Relaxed structures: WN

In WN, one W atom in 18 was replaced by Ga, Sb or Ta. All runs used one cell of 36 atoms, in which the atoms and the lattice relaxed.

Ga substituting for W in WN (P63mc), 1 in 18, relaxed in PBEsol:
{"group": "R3m", "cell": {"a": 8.72, "c": 19.015}, "sites": [["Ga", "3a", 0, 0, 0.7672], ["N", "3a", 0, 0, 0.3308], ["N", "3a", 0, 0, 0.6603], ["N", "3a", 0, 0, 0.9908], ["N", "9b", 0.1032, 0.5516, 0.493], ["N", "9b", 0.1063, 0.2126, 0.1628], ["N", "9b", 0.1103, 0.5551, 0.1608], ["N", "18c", 0.0017, 0.3304, 0.6631], ["W", "3a", 0, 0, 0.0937], ["W", "3a", 0, 0, 0.4344], ["W", "9b", 0.1079, 0.554, 0.5969], ["W", "9b", 0.1094, 0.5547, 0.2649], ["W", "9b", 0.1103, 0.2205, 0.2671], ["W", "18c", 0.0028, 0.3412, 0.7663]]}

Ga substituting for W in WN (P63mc), 1 in 18, relaxed in r2SCAN:
{"group": "R3m", "cell": {"a": 8.803, "c": 18.926}, "sites": [["Ga", "3a", 0, 0, 0.104], ["N", "3a", 0, 0, 0.324], ["N", "3a", 0, 0, 0.6675], ["N", "3a", 0, 0, 0.9985], ["N", "9b", 0.1031, 0.5516, 0.4936], ["N", "9b", 0.1041, 0.2082, 0.4986], ["N", "9b", 0.1048, 0.5524, 0.8216], ["N", "18c", 0.0058, 0.3339, 0.9959], ["W", "3a", 0, 0, 0.4294], ["W", "3a", 0, 0, 0.7709], ["W", "9b", 0.109, 0.2181, 0.6029], ["W", "9b", 0.1103, 0.2206, 0.9316], ["W", "9b", 0.1105, 0.2209, 0.2613], ["W", "18c", 0.0041, 0.3489, 0.0986]]}

Sb substituting for W in WN (P63mc), 1 in 18, relaxed in PBEsol:
{"group": "R3m", "cell": {"a": 8.716, "c": 19.301}, "sites": [["N", "3a", 0, 0, 0.3281], ["N", "3a", 0, 0, 0.64], ["N", "3a", 0, 0, 0.9945], ["N", "9b", 0.0833, 0.5417, 0.505], ["N", "9b", 0.1088, 0.2176, 0.4907], ["N", "9b", 0.1091, 0.2183, 0.1616], ["N", "18c", 0.0002, 0.3209, 0.6639], ["Sb", "3a", 0, 0, 0.7483], ["W", "3a", 0, 0, 0.0954], ["W", "3a", 0, 0, 0.4291], ["W", "9b", 0.099, 0.5495, 0.2591], ["W", "9b", 0.1015, 0.5507, 0.6041], ["W", "9b", 0.1094, 0.5547, 0.9332], ["W", "18c", 0.0073, 0.3346, 0.7683]]}

Sb substituting for W in WN (P63mc), 1 in 18, relaxed in r2SCAN:
{"group": "R3m", "cell": {"a": 8.765, "c": 19.347}, "sites": [["N", "3a", 0, 0, 0.3264], ["N", "3a", 0, 0, 0.6627], ["N", "3a", 0, 0, 0.9718], ["N", "9b", 0.0834, 0.5417, 0.8389], ["N", "9b", 0.1087, 0.2174, 0.4948], ["N", "9b", 0.1093, 0.2187, 0.8234], ["N", "18c", 0.0002, 0.321, 0.9976], ["Sb", "3a", 0, 0, 0.0797], ["W", "3a", 0, 0, 0.4274], ["W", "3a", 0, 0, 0.7633], ["W", "9b", 0.097, 0.5485, 0.5921], ["W", "9b", 0.0999, 0.55, 0.9373], ["W", "9b", 0.11, 0.555, 0.2669], ["W", "18c", 0.01, 0.3355, 0.1021]]}

Ta substituting for W in WN (P63mc), 1 in 18, relaxed in PBEsol:
{"group": "R3m", "cell": {"a": 8.705, "c": 19.116}, "sites": [["N", "3a", 0, 0, 0.3265], ["N", "3a", 0, 0, 0.6623], ["N", "3a", 0, 0, 0.9953], ["N", "9b", 0.1013, 0.5507, 0.8276], ["N", "9b", 0.1093, 0.2186, 0.4954], ["N", "9b", 0.1102, 0.2205, 0.8291], ["N", "18c", 0.0009, 0.3334, 0.3285], ["Ta", "3a", 0, 0, 0.1007], ["W", "3a", 0, 0, 0.4302], ["W", "3a", 0, 0, 0.7664], ["W", "9b", 0.1099, 0.5549, 0.9309], ["W", "9b", 0.11, 0.555, 0.5994], ["W", "9b", 0.1105, 0.2209, 0.5993], ["W", "18c", 0.004, 0.334, 0.4321]]}

Ta substituting for W in WN (P63mc), 1 in 18, relaxed in r2SCAN:
{"group": "R3m", "cell": {"a": 8.741, "c": 19.187}, "sites": [["N", "3a", 0, 0, 0.3294], ["N", "3a", 0, 0, 0.6631], ["N", "3a", 0, 0, 0.9928], ["N", "9b", 0.1004, 0.5502, 0.4934], ["N", "9b", 0.1089, 0.2178, 0.1623], ["N", "9b", 0.1103, 0.2205, 0.4961], ["N", "18c", 0.0003, 0.3346, 0.662], ["Ta", "3a", 0, 0, 0.7681], ["W", "3a", 0, 0, 0.0965], ["W", "3a", 0, 0, 0.4337], ["W", "9b", 0.11, 0.555, 0.2663], ["W", "9b", 0.11, 0.555, 0.597], ["W", "9b", 0.1102, 0.2204, 0.2661], ["W", "18c", 0.0059, 0.3347, 0.0985]]}
